Relaxed structures: MgCd4Te5

In MgCd4Te5, one Te atom in 20 (site 4 of 5) was replaced by Br, Sb or Bi. All runs used one cell of 40 atoms, in which the atoms and the lattice relaxed.

Br substituting for Te (site 4 of 5) in MgCd4Te5 (R3m), 1 in 20, relaxed in r2SCAN:
{"group": "R3m", "cell": {"a": 9.284, "c": 56.586}, "sites": [["Br", "3a", 0, 0, 0.7497], ["Cd", "3a", 0, 0, 0.2003], ["Cd", "3a", 0, 0, 0.3982], ["Cd", "3a", 0, 0, 0.5999], ["Cd", "3a", 0, 0, 0.8016], ["Cd", "9b", 0.0006, 0.5003, 0.6001], ["Cd", "9b", 0.0023, 0.5011, 0.7996], ["Cd", "9b", 0.1667, 0.3334, 0.5332], ["Cd", "9b", 0.1704, 0.3409, 0.7321], ["Mg", "3a", 0, 0, 0], ["Mg", "9b", 0.0002, 0.5001, 0.9995], ["Te", "3a", 0, 0, 0.1498], ["Te", "3a", 0, 0, 0.3482], ["Te", "3a", 0, 0, 0.5497], ["Te", "3a", 0, 0, 0.9505], ["Te", "9b", 0.0006, 0.5003, 0.5498], ["Te", "9b", 0.0016, 0.5008, 0.1493], ["Te", "9b", 0.0018, 0.5009, 0.3486], ["Te", "9b", 0.1668, 0.3335, 0.2835], ["Te", "9b", 0.168, 0.3359, 0.0826]]}

Br substituting for Te (site 4 of 5) in MgCd4Te5 (R3m), 1 in 20, relaxed in PBEsol:
{"group": "R3m", "cell": {"a": 9.199, "c": 56.035}, "sites": [["Br", "3a", 0, 0, 0.7497], ["Cd", "3a", 0, 0, 0.2003], ["Cd", "3a", 0, 0, 0.3984], ["Cd", "3a", 0, 0, 0.5996], ["Cd", "3a", 0, 0, 0.8014], ["Cd", "9b", 0.0008, 0.5004, 0.5999], ["Cd", "9b", 0.0022, 0.5011, 0.7998], ["Cd", "9b", 0.1669, 0.3337, 0.5331], ["Cd", "9b", 0.1705, 0.3411, 0.7324], ["Mg", "3a", 0, 0, 0], ["Mg", "9b", 0.0001, 0.5001, 0.9994], ["Te", "3a", 0, 0, 0.1499], ["Te", "3a", 0, 0, 0.3484], ["Te", "3a", 0, 0, 0.5494], ["Te", "3a", 0, 0, 0.9503], ["Te", "9b", 0.0007, 0.5003, 0.5497], ["Te", "9b", 0.0014, 0.5007, 0.1493], ["Te", "9b", 0.002, 0.501, 0.349], ["Te", "9b", 0.1668, 0.3336, 0.2831], ["Te", "9b", 0.1681, 0.3363, 0.0828]]}

Br substituting for Te (site 4 of 5) in MgCd4Te5 (R3m), 1 in 20, relaxed in HSE06:
{"group": "R3m", "cell": {"a": 9.289, "c": 56.678}, "sites": [["Br", "3a", 0, 0, 0.7499], ["Cd", "3a", 0, 0, 0.2002], ["Cd", "3a", 0, 0, 0.3983], ["Cd", "3a", 0, 0, 0.6], ["Cd", "3a", 0, 0, 0.8017], ["Cd", "9b", 0.0003, 0.5002, 0.1999], ["Cd", "9b", 0.0003, 0.5002, 0.6], ["Cd", "9b", 0.002, 0.501, 0.7995], ["Cd", "9b", 0.1704, 0.3408, 0.732], ["Mg", "3a", 0, 0, 0.9997], ["Mg", "9b", 0.0003, 0.5002, 0.9995], ["Te", "3a", 0, 0, 0.1498], ["Te", "3a", 0, 0, 0.3483], ["Te", "3a", 0, 0, 0.5499], ["Te", "3a", 0, 0, 0.9503], ["Te", "9b", 0.0001, 0.5, 0.9502], ["Te", "9b", 0.0003, 0.5002, 0.5498], ["Te", "9b", 0.0013, 0.5007, 0.3485], ["Te", "9b", 0.0019, 0.501, 0.1494], ["Te", "9b", 0.1678, 0.3357, 0.0826]]}

Sb substituting for Te (site 4 of 5) in MgCd4Te5 (R3m), 1 in 20, spin-polarized, relaxed in r2SCAN:
{"group": "R3m", "cell": {"a": 9.224, "c": 56.867}, "sites": [["Cd", "3a", 0, 0, 0.1008], ["Cd", "3a", 0, 0, 0.3006], ["Cd", "3a", 0, 0, 0.7015], ["Cd", "3a", 0, 0, 0.8996], ["Cd", "9b", 0.0006, 0.5003, 0.9002], ["Cd", "9b", 0.0016, 0.5008, 0.7006], ["Cd", "9b", 0.1672, 0.3344, 0.6334], ["Cd", "9b", 0.1701, 0.3401, 0.4349], ["Mg", "3a", 0, 0, 0.5007], ["Mg", "9b", 0.167, 0.334, 0.8335], ["Sb", "3a", 0, 0, 0.75], ["Te", "3a", 0, 0, 0.1509], ["Te", "3a", 0, 0, 0.3505], ["Te", "3a", 0, 0, 0.5499], ["Te", "3a", 0, 0, 0.9495], ["Te", "9b", 0.0002, 0.5001, 0.3499], ["Te", "9b", 0.0005, 0.5002, 0.95], ["Te", "9b", 0.0011, 0.5006, 0.1516], ["Te", "9b", 0.167, 0.3341, 0.8828], ["Te", "9b", 0.1674, 0.3348, 0.084]]}

Sb substituting for Te (site 4 of 5) in MgCd4Te5 (R3m), 1 in 20, spin-polarized, relaxed in PBEsol:
{"group": "R3m", "cell": {"a": 9.138, "c": 56.333}, "sites": [["Cd", "3a", 0, 0, 0.1993], ["Cd", "3a", 0, 0, 0.3996], ["Cd", "3a", 0, 0, 0.6003], ["Cd", "3a", 0, 0, 0.7986], ["Cd", "9b", 0.0013, 0.5006, 0.1998], ["Cd", "9b", 0.0074, 0.5037, 0.3987], ["Cd", "9b", 0.1671, 0.3341, 0.9329], ["Cd", "9b", 0.1675, 0.3349, 0.1327], ["Mg", "3a", 0, 0, 0.9991], ["Mg", "9b", 0.0007, 0.5004, 0.9998], ["Sb", "3a", 0, 0, 0.7502], ["Te", "3a", 0, 0, 0.1494], ["Te", "3a", 0, 0, 0.3495], ["Te", "3a", 0, 0, 0.5505], ["Te", "3a", 0, 0, 0.9496], ["Te", "9b", 0.0009, 0.5004, 0.9503], ["Te", "9b", 0.002, 0.501, 0.7494], ["Te", "9b", 0.1667, 0.3335, 0.4834], ["Te", "9b", 0.1669, 0.3339, 0.8831], ["Te", "9b", 0.1674, 0.3347, 0.6821]]}

Bi substituting for Te (site 4 of 5) in MgCd4Te5 (R3m), 1 in 20, spin-polarized, relaxed in r2SCAN:
{"group": "R3m", "cell": {"a": 9.236, "c": 56.969}, "sites": [["Bi", "3a", 0, 0, 0.7505], ["Cd", "3a", 0, 0, 0.1994], ["Cd", "3a", 0, 0, 0.3991], ["Cd", "3a", 0, 0, 0.6007], ["Cd", "3a", 0, 0, 0.8003], ["Cd", "9b", 0.002, 0.501, 0.2002], ["Cd", "9b", 0.1667, 0.3334, 0.7311], ["Cd", "9b", 0.1672, 0.3344, 0.933], ["Cd", "9b", 0.1673, 0.3345, 0.1329], ["Mg", "3a", 0, 0, 0.9986], ["Mg", "9b", 0.0012, 0.5006, 0.9997], ["Te", "3a", 0, 0, 0.1495], ["Te", "3a", 0, 0, 0.3491], ["Te", "3a", 0, 0, 0.5509], ["Te", "3a", 0, 0, 0.9496], ["Te", "9b", 0.0007, 0.5003, 0.7494], ["Te", "9b", 0.0013, 0.5006, 0.9505], ["Te", "9b", 0.0019, 0.501, 0.1504], ["Te", "9b", 0.167, 0.3341, 0.8832], ["Te", "9b", 0.1676, 0.3351, 0.6813]]}

Bi substituting for Te (site 4 of 5) in MgCd4Te5 (R3m), 1 in 20, spin-polarized, relaxed in PBEsol:
{"group": "R3m", "cell": {"a": 9.151, "c": 56.431}, "sites": [["Bi", "3a", 0, 0, 0.7507], ["Cd", "3a", 0, 0, 0.1993], ["Cd", "3a", 0, 0, 0.3995], ["Cd", "3a", 0, 0, 0.6006], ["Cd", "3a", 0, 0, 0.8004], ["Cd", "9b", 0.0003, 0.5002, 0.398], ["Cd", "9b", 0.0023, 0.5011, 0.2001], ["Cd", "9b", 0.1672, 0.3344, 0.1329], ["Cd", "9b", 0.1673, 0.3347, 0.9328], ["Mg", "3a", 0, 0, 0.9984], ["Mg", "9b", 0.0014, 0.5007, 0.9997], ["Te", "3a", 0, 0, 0.1494], ["Te", "3a", 0, 0, 0.3495], ["Te", "3a", 0, 0, 0.5509], ["Te", "3a", 0, 0, 0.9491], ["Te", "9b", 0.0011, 0.5005, 0.7495], ["Te", "9b", 0.0014, 0.5007, 0.9502], ["Te", "9b", 0.002, 0.501, 0.1504], ["Te", "9b", 0.167, 0.3341, 0.8831], ["Te", "9b", 0.1677, 0.3355, 0.6816]]}
